Relaxed structures: Sc4AlInN6

Films of Sc4AlInN6 with (010) faces were cut to different thicknesses. Each has the bulk's composition, and bare surfaces. Indices refer to the conventional cell of the ordered crystal (Cmmm). On the tetragonal axes of the simpler crystal in which Al and In aren't told apart, (010) is of the type {001}. The in-plane lattice was held at the bulk's, and all atoms relaxed.

The (010) surface of Sc4AlInN6 (Cmmm), 6.7 Å film, relaxed in PBE (Quantum ESPRESSO):
12
Lattice="4.4914 0 0 0 4.4981 0 0 0 17.652" pbc="T T F"
N 2.246 2.249 6.452
Sc 2.246 0 6.684
Sc 0 2.249 6.684
N 0 0 6.828
Al 0 0 8.826
N 2.246 0 8.826
N 0 2.249 8.826
In 2.246 2.249 8.826
N 0 0 10.824
Sc 2.246 0 10.968
Sc 0 2.249 10.968
N 2.246 2.249 11.2

The (010) surface of Sc4AlInN6 (Cmmm), 13.4 Å film, relaxed in PBE (Quantum ESPRESSO):
24
Lattice="4.4914 0 0 0 4.4981 0 0 0 24.3756" pbc="T T F"
N 2.246 2.249 6.443
Sc 2.246 0 6.685
Sc 0 2.249 6.687
N 0 0 6.844
Al 0 0 8.847
N 2.246 0 8.827
N 0 2.249 8.845
In 2.246 2.249 8.798
N 0 0 10.938
Sc 2.246 0 11.045
Sc 0 2.249 11.03
N 2.246 2.249 11.15
N 2.246 0 13.225
Sc 0 0 13.346
Sc 2.246 2.249 13.331
N 0 2.249 13.437
N 0 0 15.53
Al 0 2.249 15.528
N 2.246 2.249 15.549
In 2.246 0 15.578
N 0 2.249 17.531
Sc 0 0 17.689
Sc 2.246 2.249 17.69
N 2.246 0 17.933

The (010) surface of Sc4AlInN6 (Cmmm), 20.2 Å film, relaxed in PBE (Quantum ESPRESSO):
36
Lattice="4.4914 0 0 0 4.4981 0 0 0 31.0993" pbc="T T F"
N 2.246 2.249 6.439
Sc 2.246 0 6.682
Sc 0 2.249 6.683
N 0 0 6.841
Al 0 0 8.844
N 2.246 0 8.822
N 0 2.249 8.842
In 2.246 2.249 8.795
N 0 0 10.937
Sc 2.246 0 11.041
Sc 0 2.249 11.024
N 2.246 2.249 11.146
N 2.246 0 13.218
Sc 0 0 13.346
Sc 2.246 2.249 13.333
N 0 2.249 13.447
N 0 0 15.55
In 2.246 0 15.55
Al 0 2.249 15.55
N 2.246 2.249 15.55
N 0 2.249 17.652
Sc 0 0 17.753
Sc 2.246 2.249 17.767
N 2.246 0 17.881
N 2.246 2.249 19.954
Sc 2.246 0 20.058
Sc 0 2.249 20.075
N 0 0 20.162
Al 0 0 22.256
N 2.246 0 22.277
N 0 2.249 22.257
In 2.246 2.249 22.305
N 0 0 24.258
Sc 2.246 0 24.418
Sc 0 2.249 24.416
N 2.246 2.249 24.66
